Computed properties of SrEuTi2O6 (Fm-3m)

This crystal was derived from SrNbO3 (Pm-3m) by replacing Nb by Ti, then replacing 50% of the Sr by Eu in an ordered pattern.

VASP relaxed the cell in PBEsol, with PBE PAW potentials (O, Ti_sv, Sr_sv, Eu), a 520 eV cutoff, Gaussian smearing of 0.1 eV. That geometry also served for PBEsol+U (ABINIT; with U = 6.0 eV on Eu f and 3.0 eV on Ti d). A copy was also relaxed with the machine-learned potential SevenNet-l3i5.

Computing times, on virtual CPUs of a shared server
Method | k-points | One run
PBEsol (VASP) | 8×8×8 | not given
PBEsol+U (ABINIT) | 8×8×8 | 6.6 min on 12 CPUs
SCAN (VASP) | 8×8×8 | not given
SevenNet-l3i5 | n/a | 1 s on 1 CPU
One run is the wall time to compute the 10-atom cell from scratch, at fixed geometry with those k-points, plus any analysis of its bands, orbitals and charges, which differs between methods.

A machine-learned potential finds that this structure, once disturbed, distorts and gains at least 8 meV per atom. The density of states is a broadened average over interpolated bands, and can be 20% or more from the value at the Fermi level itself. PBEsol: Without U the 4f levels lie too near the Fermi level. The spins were started parallel, and another order may lie lower.

Band gap (eV): PBEsol gives 0.00, PBEsol+U gives 0.16
Formation energy (eV/atom): PBEsol gives −3.294, SevenNet-l3i5 gives −3.145
Spin moment per atom (μB): PBEsol gives 0.68, PBEsol+U gives 0.70
Volume per atom (Å³): PBEsol gives 11.74, SevenNet-l3i5 gives 12.23
Bulk modulus (GPa): SevenNet-l3i5 gives 172
Density of states within 0.4 eV of E_F (states/eV per atom): PBEsol gives 0.55

It has no band gap in PBEsol, and the states at the Fermi level are mainly Eu f and Ti d.

At 0 K, SevenNet-l3i5 finds it unstable, with imaginary vibration at the zone centre (down to 118i cm⁻¹).

The crystal is cubic (Fm-3m). Its primitive cell in extended XYZ format, in Å:
10
Lattice="3.8869 0 3.8869 0 3.8869 3.8869 0 -3.8869 3.8869" pbc="T T T"
O 0 -1.943 3.887
O 0 1.943 3.887
O 0 0 1.943
O 0 0 5.83
O 1.943 0 7.774
O 1.943 0 3.887
Eu 1.943 -1.943 5.83
Sr 1.943 1.943 5.83
Ti 0 0 0
Ti 0 0 3.887